KNaLiVTe4 (I-4)

KNaLiVTe4 was modelled from KNa2VSe4 (I-42m) by replacing 50% of the Na by Li in an ordered pattern, then replacing Se by Te.

Our DFT code relaxed the cell in r2SCAN, with our DFT code's soft PAW datasets, plane waves to 500 eV, Gaussian smearing of 0.02 eV. That geometry also served for the hybrid HSE06 (our DFT code). A copy was also relaxed with PBEsol (our DFT code).

Computing times, on virtual CPUs of a shared AMD EPYC server
Method | k-points | One run
r2SCAN (our DFT code) | 5×5×5 | 66 s on 1 CPU
PBEsol (our DFT code) | 5×5×5 | 31 s on 1 CPU
r2SCAN+D3(BJ) (our DFT code) | 5×5×5 | 80 s on 1 CPU
MVS (VASP) | 5×5×5 | not given
HSEsol (VASP) | 3×3×3 | not given
HSE06 (our DFT code) | 3×3×3 | 64 s on 1 CPU
One run is the wall time to compute the 8-atom cell from scratch, at fixed geometry with those k-points, plus any analysis of its bands, orbitals and charges, which differs between methods.

Spin-orbit coupling is left out of the properties listed below, though the crystal holds Te.

The crystal is tetragonal (I-4). Its primitive cell in POSCAR format:
KNaLiVTe4
1.0
-3.8998 3.8998 4.5483
3.8998 -3.8998 4.5483
3.8998 3.8998 -4.5483
Li Na K V Te
1 1 1 1 4
Direct
0.75 0.25 0.5
0.25 0.75 0.5
0 0 0
0.5 0.5 0
0.5486 0.519 0.3752
0.481 0.8563 0.0297
0.1437 0.1734 0.6248
0.8266 0.4514 0.9703

Property | r2SCAN | HSE06 | PBEsol
Band gap (eV) | 0.65 | 1.25 | 0.34
Formation energy (eV/atom) | −0.775 | n/a | −0.557
Volume per atom (Å³) | 34.59 | n/a | 32.95
Harmonic-mean electron mass (m_e) | 0.899 | n/a | 0.597
Harmonic-mean hole mass (m_e) | 0.86 | n/a | 0.72
Highest TO phonon at Γ (cm⁻¹) | 308 | n/a | 310

In r2SCAN the gap is direct; the valence edge is mainly Te p; the conduction edge is mainly V d. MVS in the program VASP disagrees on the harmonic-mean hole mass, giving 1.20 m_e. Local-orbital WC in the program SIESTA disagrees on the harmonic-mean hole mass, giving 0.48 m_e.

At 0 K, r2SCAN finds no imaginary vibration at the zone centre, though PBEsol finds almost no stiffness against one strain.